Relaxed structures: GeCSe4

Hydrostatic pressure was applied to GeCSe4. The atoms and the lattice relaxed at each pressure.

GeCSe4 (C2/m), at 1.5 GPa, relaxed in PBEsol:
{"group": "C2/m", "cell": {"a": 11.068, "b": 6.203, "c": 8.292, "beta": 90.19}, "sites": [["C", "4i", 0.2091, 0, 0.2704], ["Ge", "4i", 0.1865, 0, 0.8579], ["Se", "2a", 0, 0, 0], ["Se", "2c", 0, 0, 0.5], ["Se", "4i", 0.1686, 0.5, 0.8828], ["Se", "8j", 0.1428, 0.2532, 0.3395]]}

GeCSe4 (C2/m), at 3 GPa, relaxed in PBEsol:
{"group": "C2/m", "cell": {"a": 10.612, "b": 6.145, "c": 8.144, "beta": 92.13}, "sites": [["C", "4i", 0.2168, 0, 0.2715], ["Ge", "4i", 0.1887, 0, 0.8512], ["Se", "2a", 0, 0, 0], ["Se", "2c", 0, 0, 0.5], ["Se", "4i", 0.1568, 0.5, 0.879], ["Se", "8j", 0.1452, 0.2549, 0.3364]]}

GeCSe4 (C2/m), at 6 GPa, relaxed in PBEsol:
{"group": "C2/m", "cell": {"a": 10.073, "b": 6.073, "c": 7.929, "beta": 94.71}, "sites": [["C", "4i", 0.2299, 0, 0.2754], ["Ge", "4i", 0.1901, 0, 0.8407], ["Se", "2a", 0, 0, 0], ["Se", "2c", 0, 0, 0.5], ["Se", "4i", 0.1412, 0.5, 0.8758], ["Se", "8j", 0.1487, 0.2565, 0.3307]]}
